Crystal record: Nb3WSe6 (R3)

Nb3WSe6 was built from Nb3WO6 (R3; itself made from V3MoO6 by substitution) by replacing O by Se.

How was it computed?
Structure relaxed by r2SCAN in the program VASP. Also run on that structure: the hybrid HSE06 (VASP). Relaxed separately: PBEsol (Quantum ESPRESSO) and the machine-learned potential PET-OMAD-S.

Computing times, on virtual CPUs of a shared Intel Xeon server
Method | k-points | One run
r2SCAN (VASP) | 7×7×7 | not given
r2SCAN (GPAW) | 7×7×7 | 15 min on 8 CPUs
PBEsol (Quantum ESPRESSO) | 7×7×7 | not given
mBEEF (VASP) | 7×7×7 | not given
HSE06 (VASP) | 6×6×6 | not given
PET-OMAD-S | n/a | under 1 s on 1 CPU
One run is the wall time to compute the 10-atom cell from scratch, at fixed geometry with those k-points, plus any analysis of its bands, orbitals and charges, which differs between methods. HSE06 (VASP) takes its exact exchange from every second k-point along each axis.

A machine-learned potential finds that this structure, once disturbed, distorts and gains at least 18 meV per atom. HSE06 tends to make a metal's bands too wide and its moments too large, so a GGA is often nearer to measurement. The density of states is a broadened average over interpolated bands, and can be 20% or more from the value at the Fermi level itself. A review of the runs doubts the density of states, as the average over energy may be far from the value at the Fermi level itself, and can even change the other way.

What does the calculation predict?
Property | Method and value
Formation energy (eV/atom) | r2SCAN gives −0.640, PBEsol gives −0.581
Volume per atom (Å³) | r2SCAN gives 20.63, PBEsol gives 19.75, PET-OMAD-S gives 19.63
Bulk modulus (GPa) | PET-OMAD-S gives 114
Density of states at E_F (states/eV per atom) | r2SCAN gives 0.67, HSE06 gives 0.51, PBEsol gives 0.66

It has no band gap in r2SCAN, and the states at the Fermi level are mainly Nb d and W d. It has none in HSE06 either.

What is known of its stability?
At 0 K, PET-OMAD-S finds no imaginary vibration in a supercell of 80 atoms.

Where are the atoms?
Trigonal, R3 (No. 146, hexagonal axes), with a = 6.262 Å, c = 18.227 Å
Se 9b (0.3250, 0.3361, 0.0848), 9b (0.3532, 0.0034, 0.2488)
Nb 3a (0, 0, 0.3292), 3a (0, 0, 0.1714), 3a (0, 0, 0.6695)
W 3a (0, 0, 0.8294)